Crystal record: CrRuBr6 (C2/m)

This crystal was built from CuRuBr6 (C2/m) by replacing Cu by Cr.

How was it computed?
r2SCAN+rVV10: meta-GGA DFT (VASP), gave the structure
rev-vdW-DF2: plane-wave DFT (VASP), relaxed for itself
vdW-DF2: plane-wave DFT (VASP), at the r2SCAN+rVV10 geometry

Computing times, on virtual CPUs of a shared Intel Xeon server
Method | k-points | One run
r2SCAN+rVV10 (VASP) | 7×7×6 | not given
rev-vdW-DF2 (VASP) | 7×7×6 | not given
vdW-DF2 (VASP) | 7×7×6 | not given
HSE06 (VASP) | 4×4×3 | not given
PBEsol+DMFT (w2dynamics) | 6×6×6 | 27 min on 8 CPUs
One run is the wall time to compute the 8-atom cell from scratch, at fixed geometry with those k-points, plus any analysis of its bands, orbitals and charges, which differs between methods. DMFT's k-points and times are for primitive cells, which can have fewer atoms, and one run covers its bands and all the iterations of its loop.

A machine-learned potential finds that this structure, once disturbed, distorts and gains at least 82 meV per atom. The formation energy's elemental references include the Br2 molecule. vdW-DF2 is the second nonlocal van der Waals functional, made for molecules. The density of states is a broadened average over interpolated bands, and can be 20% or more from the value at the Fermi level itself. Bulk CrRuBr6 was computed with parallel spins. At its relaxed geometry under rev-vdW-DF2, one antiparallel start ends within 15 meV per magnetic atom, so the true order is left open.

Where are the atoms?
{"space_group": "C2/m (No. 12)", "abc_angstrom": [6.291, 11.217, 6.29], "angles": [90, 109.33, 90], "sites": [["Cr", "2a", 0, 0, 0], ["Br", "4i", 0.7428, 0, 0.2565], ["Br", "8j", 0.2485, 0.1544, 0.2486], ["Ru", "2d", 0, 0.5, 0.5]]}

What does the calculation predict?
Property | Method and value
Formation energy (eV/atom) | r2SCAN+rVV10 gives −0.834, rev-vdW-DF2 gives −0.646
Spin moment per atom (μB) | r2SCAN+rVV10 gives 0.64, rev-vdW-DF2 gives 0.58, vdW-DF2 gives 0.58
Volume per atom (Å³) | r2SCAN+rVV10 gives 26.18, rev-vdW-DF2 gives 25.71
Density of states at E_F (states/eV per atom) | r2SCAN+rVV10 gives 0.33, rev-vdW-DF2 gives 0.65, vdW-DF2 gives 0.58

It has no band gap in r2SCAN+rVV10, and the states at the Fermi level are mainly Ru d and Br p. Dynamical mean-field theory (PBEsol+DMFT in w2dynamics; U = 5.7 eV and J = 0.7 eV on Cr d; U = 4.8 eV and J = 0.62 eV on Ru d; a static U of 3 eV on Br p) describes the paramagnet at 600 K. Such results depend on U and J, and a gap is typically 0.6 eV off. The paramagnet is an insulator, whose states are 75% Cr and Ru d just below the gap and 71% just above. It has a gap of about 0.3 eV and unscreened d moments of up to 3.9 μB.